Crystal record: Sb2Te5 (C2/m)

The starting structure is a calculated one from the Open Quantum Materials Database.

Method
Structure relaxed by rev-vdW-DF2 in the program VASP. Relaxed separately: the machine-learned potential SevenNet-l3i5+D3(BJ), r2SCAN+D3(BJ) (VASP) and the hybrid HSE06+D3(BJ) (VASP).

Computing times, on virtual CPUs of a shared Intel Xeon server
Method | k-points | One run
rev-vdW-DF2 (VASP) | 7×7×4 | 1.8 min on 1 CPU
r2SCAN+D3(BJ) (VASP) | 7×7×4 | 2.9 min on 2 CPUs
SCAN+rVV10 (VASP) | 7×7×4 | 4 min on 2 CPUs
HSE06+D3(BJ) (VASP) | 4×4×2 | 2.1 min on 16 CPUs
SevenNet-l3i5+D3(BJ) | n/a | under 1 s on 1 CPU
One run is the wall time to compute the 7-atom cell from scratch, at fixed geometry with those k-points, plus any analysis of its bands, orbitals and charges, which differs between methods. Semilocal runs correct the energies, forces and stresses of HSE06+D3(BJ) (VASP) for a coarse k-mesh, and a single run's time leaves them out.

Spin-orbit coupling is left out of the properties listed below, though the crystal holds Sb and Te. HSE06+D3(BJ) (VASP): In tests on layered crystals, this functional made a layer's own lattice about 1% too small, and put the layers about 3% too close.

Structure
Monoclinic, C2/m (No. 12), with a = 14.831 Å, b = 4.205 Å, c = 8.877 Å, β = 116.9°
Sb 4i (0.6180, 0, 0.340)
Te 2a (0, 0, 0), 4i (0.1396, 0, 0.580), 4i (0.3936, 0, 0.118)

Sb has 6 Te at 2.91 to 3.44 Å.

Properties
Property | rev-vdW-DF2 | SevenNet-l3i5+D3(BJ) | r2SCAN+D3(BJ) | HSE06+D3(BJ)
Band gap (eV) | n/a | n/a | 0.35 | n/a
Formation energy (eV/atom) | 0.028 | −0.002 | 0.020 | 0.057
Volume per atom (Å³) | 35.28 | 33.08 | 38.69 | 32.11
Bulk modulus (GPa) | 15 | 28 | 11 | n/a
Shear modulus (GPa) | 9 | 10 | 7 | n/a

In Quantum ESPRESSO, rev-vdW-DF2 gives a volume per atom of 36.49 Å³. Local-orbital LDA in the program SIESTA disagrees on the band gap, giving 0.00 eV. PBEsol+D3 in the program GPAW disagrees on the band gap, giving 0.00 eV.

Stability
At 0 K, rev-vdW-DF2 finds no imaginary vibration at the zone centre. In rev-vdW-DF2 it is unstable against its elements.